RbCsAu4P2 (I-4m2)

RbCsAu4P2 was built from RbKAu4P2 (I-4) by replacing K by Cs.

Method
The geometry is from PBEsol (our DFT code, 420 eV cutoff) under symmetry constraints. Single-point runs followed with G0W0@r2SCAN (VASP). Values from r2SCAN (our DFT code) follow a separate relaxation.

Computing times, on virtual CPUs of a shared AMD EPYC server
Method | k-points | One run
PBEsol (our DFT code) | 5×5×5 | 40 s on 1 CPU
r2SCAN (our DFT code) | 5×5×5 | 37 s on 1 CPU
ωB97X (VASP) | 3×3×3 | not given
HSE06 (our DFT code) | 3×3×3 | 59 s on 1 CPU
G0W0@r2SCAN (VASP) | 3×3×3 | not given
evGW0@r2SCAN (VASP) | 3×3×3 | not given
One run is the wall time to compute the 8-atom cell from scratch, at fixed geometry with those k-points, plus any analysis of its bands, orbitals and charges, which differs between methods.

The G0W0@r2SCAN gap is rough, as its basis and k-mesh aren't fully converged. The formation energy's elemental references include orthorhombic P.

Structure
data_RbCsAu4P2
_symmetry_space_group_name_H-M 'I-4m2'
_symmetry_Int_Tables_number 119
_cell_length_a 5.954
_cell_length_b 5.954
_cell_length_c 14.312
_cell_angle_alpha 90
_cell_angle_beta 90
_cell_angle_gamma 90
loop_
_atom_site_label
_atom_site_fract_x
_atom_site_fract_y
_atom_site_fract_z
P1 0 0 0.5
P2 0.5 0 0.25
Cs1 0 0.5 0.25
Rb1 0 0 0
Au1 0.2512 0 0.3757

Properties
Property | Method and value
Band gap (eV) | PBEsol gives 0.93, G0W0@r2SCAN gives 1.40, r2SCAN gives 1.40
Formation energy (eV/atom) | PBEsol gives −0.375, r2SCAN gives −0.487
Volume per atom (Å³) | PBEsol gives 31.71, r2SCAN gives 32.94
Bulk modulus (GPa) | PBEsol gives 37, r2SCAN gives 34

In PBEsol the gap is direct; the valence edge is mainly Au d and Au s. The self-consistent evGW0@r2SCAN in the program VASP gives a band gap of 1.35 eV. ωB97X typically makes a semiconductor's gap 4.2 eV too wide. The hybrid ωB97X in the program VASP disagrees on the band gap, giving 5.19 eV. rMS-RPBEl in the program VASP has no result, as it relaxes the crystal to another structure. The machine-learned potential MACE-MPA-0 has no result, as it relaxes the crystal to another structure.

Stability
At 0 K, PBEsol finds no imaginary vibration at the zone centre.